BaCdAu2Ag (I-4m2)

BaCdAu2Ag was modelled from BaMgAu2Ag (I-4m2) by replacing Mg by Cd.

The geometry is from r2SCAN (our DFT code, 500 eV cutoff) under symmetry constraints. Values from the hybrid HSE06 (our DFT code), PBEsol (our DFT code) and the machine-learned potential PET-OMAD-S follow a separate relaxation.

Computing times, on virtual CPUs of a shared AMD EPYC server
Method | k-points | One run
r2SCAN (our DFT code) | 8×8×8 | 66 s on 1 CPU
r2SCAN (VASP) | 8×8×8 | not given
PBEsol (our DFT code) | 8×8×8 | 40 s on 1 CPU
r2SCAN+SOC (our DFT code) | 8×8×8 | 2.3 min on 1 CPU
OFR2 (VASP) | 8×8×8 | not given
HSE06 (our DFT code) | 7×7×7 | 53 s on 6 CPUs
PET-OMAD-S | n/a | under 1 s on 1 CPU
One run is the wall time to compute the 5-atom cell from scratch, at fixed geometry with those k-points, plus any analysis of its bands, orbitals and charges, which differs between methods.

HSE06 tends to make a metal's bands too wide and its moments too large, so a GGA is often nearer to measurement. The density of states is a broadened average over interpolated bands, and can be 20% or more from the value at the Fermi level itself.

Tetragonal, I-4m2 (No. 119), with a = 4.431 Å, c = 12.704 Å
Cd 2c (0, 1/2, 1/4)
Ag 2d (1/2, 0, 1/4)
Ba 2a (0, 0, 0)
Au 4e (0, 0, 0.3906)

Formation energy (eV/atom): r2SCAN gives −0.500, HSE06 gives −0.444, PBEsol gives −0.419, PET-OMAD-S gives −0.399
Volume per atom (Å³): r2SCAN gives 24.94, HSE06 gives 25.46, PBEsol gives 23.92, PET-OMAD-S gives 24.03
Bulk modulus (GPa): HSE06 gives 52, PBEsol gives 65, PET-OMAD-S gives 63
Density of states at E_F (states/eV per atom): r2SCAN gives 0.40, HSE06 gives 0.36, PBEsol gives 0.40
Highest phonon at Γ (cm⁻¹): r2SCAN gives 116, HSE06 gives 111, PBEsol gives 126, PET-OMAD-S gives 125

It has no band gap in r2SCAN. It has none in HSE06 either.

At 0 K, r2SCAN finds no imaginary vibration at the zone centre.